Tetragonal Ta2GeSi3 from first principles

This crystal was derived from W2GeSi3 (P4mm; itself made from WSi2 by substitution) by replacing W by Ta.

Structure relaxed by PBEsol in a DFT program. Relaxed separately: the machine-learned potential PET-MAD-S 1.6.

Computing times, on virtual CPUs of a shared Intel Xeon (Granite Rapids) server
Method | k-points | One run
PBEsol | 11×11×5 | 37 s on 1 CPU
r2SCAN | 11×11×5 | 3.3 min on 1 CPU
PET-MAD-S 1.6 | n/a | under 1 s on 1 CPU
One run is the wall time to compute the 6-atom cell from scratch, at fixed geometry with those k-points, plus any analysis of its bands, orbitals and charges, which differs between methods.

The plasma energy is the unscreened one, from the bands' slopes on the Fermi surface, which was sampled on a fine grid of its own, and not on the k-mesh. It is not the plasmon's energy, which is shifted by transitions between bands. Among metals that have been measured, Drude fits to optical data mostly come within 10% of such values for simple and noble metals. They are up to about 40% lower for transition metals and their compounds, and lower still for strongly correlated ones. The mean over directions is a root mean square. Spin-orbit coupling can matter with Ta: in tests on metals with 5d elements, it lowered the plasma energy by 5% typically and 17% at most. The resistivity is only the part that phonons cause in a perfect, ordered crystal, by the Boltzmann equation with harmonic phonons and no thermal expansion. In tests, half of 39 compounds measured 1.2 to 2 times PBEsol's, in part from their defects. A third measured more, carbides often several times as much, and a few somewhat less. Spin-orbit coupling is left out, and can matter with Ta: in tests with Ta, W, Re, Ir and Pt, leaving it out put the resistivity 4 to 36% low. The mean over directions is the inverse of the mean conductivity, and is near a polycrystal's value.

Tetragonal, P4mm (No. 99), with a = 3.280 Å, c = 8.235 Å
Si 1a (0, 0, 0.672), 1b (1/2, 1/2, 0.832), 1b (1/2, 1/2, 0.161)
Ge 1a (0, 0, 0.332)
Ta 1a (0, 0, 0.998), 1b (1/2, 1/2, 0.505)

Property | PBEsol | PET-MAD-S 1.6
Formation energy (eV/atom) | −0.439 | −0.291
Volume per atom (Å³) | 14.76 | 14.70
Resistivity from phonons at 300 K (mean over directions), in μΩ cm | 10.4 | n/a
Drude plasma energy (mean over directions), in eV | 5.52 | n/a

It has no band gap in PBEsol, and the states at the Fermi level are mainly Ta d.

At 0 K, PBEsol finds no imaginary vibration in a supercell of 108 atoms.